Orthorhombic TaWMo4RuIr from first principles

TaWMo4RuIr was derived from W2Mo4RuIr (Pmmm; itself made from Mo6RuIr by substitution) by replacing 50% of the W by Ta in an ordered pattern.

Method
Our DFT code relaxed the cell in r2SCAN, with our DFT code's soft PAW datasets, plane waves to 500 eV, Gaussian smearing of 0.1 eV. A copy was also relaxed with the hybrid HSE06 (our DFT code) and the machine-learned potential PET-OMat-S.

Computing times, on virtual CPUs of a shared AMD EPYC server
Method | k-points | One run
r2SCAN (our DFT code) | 8×8×8 | 2.3 min on 1 CPU
r2SCAN (VASP) | 8×8×8 | not given
TPSS (VASP) | 8×8×8 | not given
HSE06 (our DFT code) | 7×7×7 | 64 s on 8 CPUs
PET-OMat-S | n/a | under 1 s on 1 CPU
One run is the wall time to compute the 8-atom cell from scratch, at fixed geometry with those k-points, plus any analysis of its bands, orbitals and charges, which differs between methods.

HSE06 tends to make a metal's bands too wide and its moments too large, so a GGA is often nearer to measurement. The density of states is a broadened average over interpolated bands, and can be 20% or more from the value at the Fermi level itself.

Properties
Property | r2SCAN | HSE06 | PET-OMat-S
Formation energy (eV/atom) | −0.080 | −0.070 | −0.084
Volume per atom (Å³) | 15.59 | 15.39 | 15.80
Bulk modulus (GPa) | 289 | n/a | 254
Density of states within 0.4 eV of E_F (states/eV per atom) | 0.97 | 0.75 | n/a
Shear modulus (GPa) | 121 | n/a | 99
Debye temperature from elasticity (K) | 393 | n/a | 358

It has no band gap in r2SCAN. It has none in HSE06 either.

Stability
At 0 K, PBEsol in our DFT code finds no imaginary vibration at the zone centre. Its r2SCAN energy of mixing from W2Mo4RuIr and Ta2Mo4RuIr in the Pmmm structure is −6 meV/atom.

Structure
The crystal is orthorhombic, Pmm2 (No. 25), with a = 4.974 Å, b = 4.977 Å, c = 5.039 Å. Its sites are Mo 2h (1/2, 0.249, 0.006), 2e (0.248, 0, 0.495); Ru 1a (0, 0, 0.992); Ta 1b (0, 1/2, 0.750); W 1b (0, 1/2, 0.249); Ir 1d (1/2, 1/2, 0.506).